Ta2NbWRu4 (P4mm)

The starting structure is that of NbRu (P4/mmm), with 1/2 of the Nb replaced by Ta and 1/4 of the Nb replaced by W in one ordered arrangement.

The geometry is from r2SCAN (VASP, 450 eV cutoff) under symmetry constraints. Single-point runs followed with BLYP (Quantum ESPRESSO). Values from PBEsol (GPAW) and the machine-learned potential PET-MAD-S 1.6 follow a separate relaxation.

Computing times, on virtual CPUs of a shared Intel Xeon server
Method | k-points | One run
r2SCAN (VASP) | 13×13×3 | not given
r2SCAN (GPAW) | 13×13×3 | 3.9 min on 8 CPUs
PBEsol (GPAW) | 13×13×3 | 1.7 min on 6 CPUs
BLYP (Quantum ESPRESSO) | 13×13×3 | not given
rSCAN (Quantum ESPRESSO) | 13×13×3 | not given
PET-MAD-S 1.6 | n/a | under 1 s on 1 CPU
One run is the wall time to compute the 8-atom cell from scratch, at fixed geometry with those k-points, plus any analysis of its bands, orbitals and charges, which differs between methods.

A machine-learned potential finds that this structure, once disturbed, distorts and gains at least 28 meV per atom. The density of states is a broadened average over interpolated bands, and can be 20% or more from the value at the Fermi level itself. The k-mesh alone can make changes of about 3% in the density of states, so its trend here is hardly resolved.

The crystal is tetragonal, P4mm (No. 99), with a = 2.995 Å, c = 13.961 Å. Its sites are Nb 1a (0, 0, 0.7516); Ru 1b (1/2, 1/2, 0.1188), 1b (1/2, 1/2, 0.3792), 1b (1/2, 1/2, 0.6127), 1b (1/2, 1/2, 0.8868); Ta 1a (0, 0, 0.0009), 1a (0, 0, 0.2495); W 1a (0, 0, 0.5005).

Property | Method and value
Formation energy (eV/atom) | r2SCAN gives −0.180, PBEsol gives −0.133, PET-MAD-S 1.6 gives −0.190
Volume per atom (Å³) | r2SCAN gives 15.65, PBEsol gives 15.32, PET-MAD-S 1.6 gives 15.56
Bulk modulus (GPa) | PET-MAD-S 1.6 gives 213
Density of states at E_F (states/eV per atom) | r2SCAN gives 0.85, PBEsol gives 0.94, BLYP gives 0.94

It has no band gap in r2SCAN.

At 0 K, PET-MAD-S 1.6 finds it unstable, with imaginary vibration in a supercell of 32 atoms (down to 90i cm⁻¹).